Relaxed structures: KSbO3

In KSbO3, every K atom was replaced by Na, Ag or Tl. Each began in the structure of KSbO3, and the atoms and the lattice relaxed within its symmetry.

TlSbO3 (R-3), relaxed in PBE (doubtful):
{"group": "R-3", "cell": {"a": 5.409, "c": 24.831}, "sites": [["O", "18f", 0, 0.6171, 0.4545], ["Sb", "6c", 0, 0, 0.1667], ["Tl", "6c", 0, 0, 0.3931]]}

AgSbO3 (R-3), held on the lattice of KSbO3, relaxed in PBE:
{"group": "R-3", "cell": {"a": 5.48, "c": 18.59}, "sites": [["Ag", "6c", 0, 0, 0.3831], ["O", "18f", 0.0027, 0.6143, 0.4389], ["Sb", "6c", 0, 0, 0.1655]]}
